Relaxed structures: LuPO4

In LuPO4, a fraction x of the Lu atoms was replaced by In. Every composition used one cell of 12 atoms with 2 of these sites, and the atoms and the lattice relaxed.

LuPO4 (I41/amd), relaxed in LAK (VASP):
{"group": "I4_1/amd", "origin": 2, "cell": {"a": 6.819, "c": 5.992}, "sites": [["Lu", "4b", 0, 0.25, 0.375], ["O", "16h", 0, 0.0739, 0.714], ["P", "4a", 0, 0.25, 0.875]]}

LuPO4 (I41/amd), relaxed in vdW-DF (SIESTA):
{"group": "I4_1/amd", "origin": 2, "cell": {"a": 6.911, "c": 6.082}, "sites": [["Lu", "4b", 0, 0.25, 0.375], ["O", "16h", 0, 0.073, 0.7124], ["P", "4a", 0, 0.25, 0.875]]}

LuInP2O8 (I-4m2), relaxed in PBEsol (VASP):
{"group": "I-4m2", "cell": {"a": 6.763, "c": 5.919}, "sites": [["In", "2c", 0, 0.5, 0.25], ["Lu", "2a", 0, 0, 0], ["O", "8i", 0, 0.1776, 0.3342], ["O", "8i", 0, 0.3228, 0.9161], ["P", "2b", 0, 0, 0.5], ["P", "2d", 0, 0.5, 0.75]]}

LuInP2O8 (I-4m2), relaxed in LDA (GPAW):
{"group": "I-4m2", "cell": {"a": 6.685, "c": 5.885}, "sites": [["In", "2c", 0, 0.5, 0.25], ["Lu", "2a", 0, 0, 0], ["O", "8i", 0, 0.1791, 0.3331], ["O", "8i", 0, 0.3216, 0.9173], ["P", "2b", 0, 0, 0.5], ["P", "2d", 0, 0.5, 0.75]]}

LuInP2O8 (I-4m2), relaxed in LAK (VASP):
{"group": "I-4m2", "cell": {"a": 6.778, "c": 5.96}, "sites": [["In", "2c", 0, 0.5, 0.25], ["Lu", "2a", 0, 0, 0], ["O", "8i", 0, 0.1769, 0.3372], ["O", "8i", 0, 0.324, 0.9137], ["P", "2b", 0, 0, 0.5], ["P", "2d", 0, 0.5, 0.75]]}

LuInP2O8 (I-4m2), relaxed in vdW-DF (SIESTA):
{"group": "I-4m2", "cell": {"a": 6.9, "c": 6.054}, "sites": [["In", "2c", 0, 0.5, 0.25], ["Lu", "2a", 0, 0, 0], ["O", "8i", 0, 0.1762, 0.3344], ["O", "8i", 0, 0.3229, 0.9144], ["P", "2b", 0, 0, 0.5], ["P", "2d", 0, 0.5, 0.75]]}

InPO4 (I41/amd), relaxed in vdW-DF (SIESTA):
{"group": "I4_1/amd", "origin": 2, "cell": {"a": 6.88, "c": 6.031}, "sites": [["In", "4b", 0, 0.25, 0.375], ["O", "16h", 0, 0.0734, 0.7079], ["P", "4a", 0, 0.25, 0.875]]}
